Orthorhombic BaMgAg2Zn from first principles

The starting structure is a calculated one from the Alexandria database (agm005004198).

Method
We optimised the atoms and lattice with plane-wave PBEsol, keeping the symmetry. For comparison we relaxed it with the hybrid HSE06.

Computing times, on virtual CPUs of a shared Intel Xeon server
Method | k-points | One run
PBEsol | 10×10×10 | 2.1 min on 1 CPU
r2SCAN | 10×10×10 | 3.7 min on 1 CPU
HISS | 8×8×8 | 1.8 min on 8 CPUs
HSE06 | 8×8×8 | 1.9 min on 8 CPUs
One run is the wall time to compute the 5-atom cell from scratch, at fixed geometry with those k-points, plus any analysis of its bands, orbitals and charges, which differs between methods.

PBEsol: This metal's shear constants change too much with the k-mesh or smearing to give. The plasma energy is the unscreened one, from the bands' slopes on the Fermi surface, which was sampled on a fine grid of its own, and not on the k-mesh. It is not the plasmon's energy, which is shifted by transitions between bands. Among metals that have been measured, Drude fits to optical data mostly come within 10% of such values for simple and noble metals. They are up to about 40% lower for transition metals and their compounds, and lower still for strongly correlated ones. The mean over directions is a root mean square. The resistivity is only the part that phonons cause in a perfect, ordered crystal, by the Boltzmann equation with harmonic phonons and no thermal expansion. In tests, half of 74 compounds measured 1.1 to 2 times r2SCAN's value, or 1.2 to 2.1 times PBEsol's, in part from their defects. A quarter measured more, carbides often several times as much, and a few about a third less than was computed. The mean over directions is the inverse of the mean conductivity, and is near a polycrystal's value. HSE06 tends to make a metal's bands too wide and its moments too large, so a GGA is often nearer to measurement.

Properties
Property | Method and value
Formation energy (eV/atom) | PBEsol gives −0.183, HSE06 gives −0.178
Volume per atom (Å³) | PBEsol gives 23.62, HSE06 gives 25.45
Resistivity from phonons at 300 K (mean over directions), in μΩ cm | PBEsol gives 17.3
Drude plasma energy (mean over directions), in eV | PBEsol gives 4.73

It has no band gap in PBEsol. It has none in HISS or HSE06 either.

Stability
At 0 K, PBEsol finds no imaginary vibration in a supercell of 135 atoms.

Structure
{"space_group": "Imm2 (No. 44)", "abc_angstrom": [4.32, 4.424, 12.359], "angles": [90, 90, 90], "sites": [["Mg", "2b", 0.5, 0, 0.2505], ["Zn", "2a", 0, 0, 0.6138], ["Ag", "2a", 0, 0, 0.3934], ["Ag", "2b", 0, 0.5, 0.2445], ["Ba", "2a", 0, 0, 0.0013]]}